Relaxed structures: Ga4NP3

Films of Ga4NP3 with (11-20) faces were cut to different thicknesses. Each has the bulk's composition, and bare surfaces. The in-plane lattice was held at the bulk's, and all atoms relaxed.

The (11-20) surface of Ga4NP3 (P3m1), 3.7 Å film, relaxed in r2SCAN (VASP):
16
Lattice="12.1477 0 0 0 6.4022 0 0 0 14.8437" pbc="T T F"
P 3.903 1.192 6.234
P 0.772 5.457 6.17
P 7.036 5.469 6.223
Ga 2.883 5.705 7.045
Ga 6.013 0.916 7.105
Ga 9.135 5.484 7.142
N 10.028 0.688 7.392
Ga 11.882 0.697 7.367
N 10.028 3.889 7.451
Ga 11.882 3.898 7.477
Ga 9.135 2.283 7.702
Ga 6.013 4.117 7.739
Ga 2.883 2.504 7.799
P 7.036 2.268 8.621
P 3.903 4.393 8.61
P 0.772 2.256 8.674

The (11-20) surface of Ga4NP3 (P3m1), 3.7 Å film, relaxed in PBEsol (Quantum ESPRESSO):
16
Lattice="12.1209 0 0 0 6.3837 0 0 0 14.8437" pbc="T T F"
P 3.894 1.187 6.213
P 0.773 5.447 6.151
P 7.017 5.454 6.203
Ga 5.997 0.915 7.111
Ga 9.111 5.465 7.141
Ga 2.877 5.688 7.055
N 10.008 0.683 7.392
Ga 11.862 0.696 7.376
N 10.008 3.875 7.451
Ga 11.862 3.888 7.468
Ga 9.111 2.274 7.703
Ga 5.997 4.107 7.733
Ga 2.877 2.496 7.788
P 7.017 2.262 8.641
P 3.894 4.379 8.631
P 0.773 2.255 8.693

The (11-20) surface of Ga4NP3 (P3m1), 5.5 Å film, relaxed in r2SCAN (VASP):
24
Lattice="12.1477 0 0 0 6.4022 0 0 0 16.6873" pbc="T T F"
P 3.829 1.239 6.211
P 0.599 5.199 6.212
P 7.055 5.179 6.218
Ga 6.027 0.766 6.722
Ga 2.796 5.659 6.719
Ga 11.834 0.802 6.793
N 9.988 0.946 6.857
Ga 9.186 5.638 6.967
Ga 3.141 2.092 8.344
Ga 9.419 2.126 8.344
P 0.742 2.207 8.344
P 7.021 2.154 8.344
P 3.872 4.333 8.344
N 9.931 4.301 8.344
Ga 6.271 4.382 8.344
Ga 11.933 4.38 8.344
Ga 9.186 5.638 9.72
N 9.988 0.946 9.83
Ga 11.834 0.802 9.894
Ga 6.027 0.766 9.966
Ga 2.796 5.659 9.968
P 3.829 1.239 10.476
P 0.599 5.199 10.475
P 7.055 5.179 10.469

The (11-20) surface of Ga4NP3 (P3m1), 5.5 Å film, relaxed in PBEsol (Quantum ESPRESSO):
24
Lattice="12.1209 0 0 0 6.3837 0 0 0 16.6873" pbc="T T F"
P 3.815 1.244 6.201
P 7.036 5.15 6.207
P 0.592 5.169 6.203
Ga 6.008 0.755 6.734
Ga 2.785 5.646 6.733
Ga 11.813 0.795 6.804
N 9.966 0.95 6.855
Ga 9.161 5.628 6.973
Ga 3.144 2.068 8.344
Ga 9.409 2.135 8.344
P 0.75 2.211 8.344
P 7.009 2.151 8.344
P 3.871 4.315 8.344
N 9.908 4.283 8.344
Ga 6.263 4.383 8.344
Ga 11.908 4.384 8.344
Ga 9.161 5.628 9.715
N 9.966 0.95 9.832
Ga 11.813 0.795 9.884
Ga 6.008 0.755 9.953
Ga 2.785 5.646 9.954
P 3.815 1.244 10.486
P 7.036 5.15 10.48
P 0.592 5.169 10.484

The (11-20) surface of Ga4NP3 (P3m1), 7.4 Å film, relaxed in r2SCAN (VASP):
32
Lattice="12.1477 0 0 0 6.4022 0 0 0 18.531" pbc="T T F"
P 0.583 5.23 6.12
P 3.839 1.218 6.18
P 7.072 5.235 6.169
Ga 2.758 5.678 6.734
Ga 6.022 0.768 6.798
Ga 11.824 0.744 6.928
N 9.994 0.845 7.148
Ga 9.116 5.579 7.167
Ga 3.068 2.138 8.214
Ga 6.195 4.347 8.169
Ga 11.923 4.333 8.176
N 9.945 4.25 8.349
P 3.834 4.339 8.295
P 0.699 2.187 8.384
P 7.016 2.172 8.367
Ga 9.416 2.154 8.413
P 0.699 5.388 10.147
Ga 9.416 5.355 10.118
N 9.945 1.049 10.182
P 3.834 1.138 10.236
P 7.016 5.373 10.164
Ga 3.068 5.339 10.317
Ga 6.195 1.146 10.362
Ga 11.923 1.132 10.355
Ga 9.116 2.378 11.364
N 9.994 4.046 11.383
Ga 11.824 3.946 11.603
Ga 6.022 3.969 11.733
Ga 2.758 2.477 11.797
P 0.583 2.029 12.411
P 7.072 2.034 12.362
P 3.839 4.419 12.351

The (11-20) surface of Ga4NP3 (P3m1), 7.4 Å film, relaxed in PBEsol (Quantum ESPRESSO):
32
Lattice="12.1209 0 0 0 6.3837 0 0 0 18.531" pbc="T T F"
P 0.578 5.203 6.105
P 3.829 1.226 6.17
P 7.05 5.212 6.152
Ga 6.004 0.758 6.818
Ga 2.745 5.671 6.75
Ga 11.802 0.728 6.954
N 9.971 0.84 7.161
Ga 9.082 5.563 7.177
Ga 3.068 2.126 8.214
Ga 6.184 4.345 8.167
Ga 11.898 4.325 8.17
N 9.923 4.232 8.346
P 3.828 4.327 8.299
P 0.703 2.184 8.4
P 7.007 2.171 8.376
Ga 9.406 2.157 8.424
Ga 9.406 5.349 10.107
P 0.703 5.375 10.131
N 9.923 1.041 10.185
P 3.828 1.135 10.231
P 7.007 5.363 10.155
Ga 3.068 5.318 10.317
Ga 11.898 1.133 10.361
Ga 6.184 1.153 10.364
Ga 9.082 2.371 11.354
N 9.971 4.032 11.37
Ga 11.802 3.92 11.576
Ga 6.004 3.95 11.713
Ga 2.745 2.479 11.781
P 0.578 2.012 12.426
P 7.05 2.02 12.379
P 3.829 4.417 12.361

The (11-20) surface of Ga4NP3 (P3m1), 9.2 Å film, relaxed in r2SCAN (VASP):
40
Lattice="12.1477 0 0 0 6.4022 0 0 0 20.3746" pbc="T T F"
P 3.836 1.201 6.135
P 0.535 5.211 6.142
P 7.1 5.195 6.195
Ga 6.024 0.739 6.734
Ga 2.729 5.675 6.689
Ga 11.778 0.743 6.893
N 9.968 0.841 7.209
Ga 9.096 5.584 7.265
Ga 3.076 2.125 8.179
P 3.825 4.328 8.238
Ga 6.193 4.341 8.199
Ga 11.917 4.335 8.236
P 0.713 2.202 8.278
P 7.016 2.172 8.276
Ga 9.393 2.126 8.531
N 9.936 4.247 8.501
P 3.824 1.131 10.187
Ga 6.177 1.118 10.187
N 9.966 1.186 10.187
Ga 11.935 1.155 10.187
P 7.028 5.344 10.187
Ga 9.437 5.255 10.187
P 0.627 5.368 10.187
Ga 2.995 5.358 10.187
Ga 9.393 2.126 11.843
N 9.936 4.247 11.874
P 0.713 2.202 12.097
P 7.016 2.172 12.099
P 3.825 4.328 12.137
Ga 11.917 4.335 12.138
Ga 3.076 2.125 12.195
Ga 6.193 4.341 12.176
Ga 9.096 5.584 13.109
N 9.968 0.841 13.166
Ga 11.778 0.743 13.481
Ga 6.024 0.739 13.641
Ga 2.729 5.675 13.685
P 3.836 1.201 14.24
P 0.535 5.211 14.232
P 7.1 5.195 14.18

The (11-20) surface of Ga4NP3 (P3m1), 9.2 Å film, relaxed in PBEsol (Quantum ESPRESSO):
40
Lattice="12.1209 0 0 0 6.3837 0 0 0 20.3746" pbc="T T F"
P 3.824 1.207 6.13
P 0.53 5.178 6.133
P 7.078 5.168 6.187
Ga 2.714 5.668 6.71
Ga 6.002 0.726 6.758
Ga 11.754 0.727 6.91
N 9.943 0.838 7.218
Ga 9.061 5.568 7.283
Ga 3.075 2.112 8.183
P 3.819 4.314 8.242
Ga 6.182 4.339 8.207
Ga 11.887 4.328 8.235
P 0.716 2.198 8.282
P 7.005 2.17 8.279
Ga 9.381 2.13 8.538
N 9.913 4.233 8.508
P 3.816 1.126 10.187
Ga 6.164 1.117 10.187
N 9.945 1.163 10.187
Ga 11.917 1.152 10.187
P 0.627 5.346 10.187
Ga 2.988 5.337 10.187
P 7.028 5.335 10.187
Ga 9.443 5.288 10.187
Ga 9.381 2.13 11.836
N 9.913 4.233 11.866
P 0.716 2.198 12.093
P 7.005 2.17 12.095
P 3.819 4.314 12.132
Ga 11.887 4.328 12.14
Ga 3.075 2.112 12.191
Ga 6.182 4.339 12.167
Ga 9.061 5.568 13.092
N 9.943 0.838 13.157
Ga 11.754 0.727 13.465
Ga 6.002 0.726 13.616
Ga 2.714 5.668 13.664
P 3.824 1.207 14.244
P 0.53 5.178 14.242
P 7.078 5.168 14.188
